Relaxed structures: FeSi

Hydrostatic pressure was applied to FeSi. The atoms and the lattice relaxed at each pressure.

FeSi (P213), at 4 GPa, relaxed in r2SCAN (VASP):
{"group": "P2_13", "cell": {"a": 4.382}, "sites": [["Fe", "4a", 0.1124, 0.8876, 0.3876], ["Si", "4a", 0.0915, 0.4085, 0.5915]]}

FeSi (P213), at 8 GPa, relaxed in r2SCAN (VASP):
{"group": "P2_13", "cell": {"a": 4.36}, "sites": [["Fe", "4a", 0.1119, 0.8881, 0.3881], ["Si", "4a", 0.0917, 0.4083, 0.5917]]}

FeSi (P213), at 12 GPa, relaxed in r2SCAN (VASP):
{"group": "P2_13", "cell": {"a": 4.34}, "sites": [["Fe", "4a", 0.1114, 0.8886, 0.3886], ["Si", "4a", 0.0919, 0.4081, 0.5919]]}
